Computed properties of Ir2Pd2GeSi3 (Pm)

This crystal was derived from Pt2Pd2GeSi3 (Pm; itself made from PtSi by substitution) by replacing Pt by Ir.

How was it computed?
We optimised the atoms and lattice with plane-wave PBEsol in GPAW, keeping the symmetry. For comparison we relaxed it with the machine-learned potential PET-OMat-S.

Computing times, on virtual CPUs of a shared server
Method | k-points | One run
PBEsol (GPAW) | 6×10×6 | 2 min on 6 CPUs
LAK (VASP) | 6×10×6 | not given
PET-OMat-S | n/a | under 1 s on 1 CPU
One run is the wall time to compute the 8-atom cell from scratch, at fixed geometry with those k-points, plus any analysis of its bands, orbitals and charges, which differs between methods.

The density of states is a broadened average over interpolated bands, and can be 20% or more from the value at the Fermi level itself.

Where are the atoms?
The crystal is monoclinic (Pm). Its primitive cell in fractional coordinates:
a, b, c = 5.461, 3.542, 6.108 Å; α, β, γ = 90°, 90.59°, 90°
Si 0.7005 0 0.0817
Si 0.3016 0.5 0.9179
Si 0.1686 0 0.4225
Ge 0.8268 0.5 0.5787
Pd 0.5014 0 0.6995
Pd 0.4934 0.5 0.2939
Ir 0.0093 0 0.8091
Ir 0.9985 0.5 0.1967

What is known of its stability?
At 0 K, PET-OMat-S finds no imaginary vibration in a supercell of 64 atoms.

What does the calculation predict?
Method | Formation energy (eV/atom) | Volume per atom (Å³) | Bulk modulus (GPa) | Density of states at E_F (states/eV per atom)
PBEsol | −0.626 | 14.77 | n/a | 0.23
PET-OMat-S | −0.571 | 15.27 | 162 | n/a

It has no band gap in PBEsol, and the states at the Fermi level are mainly Ir d and Pd d.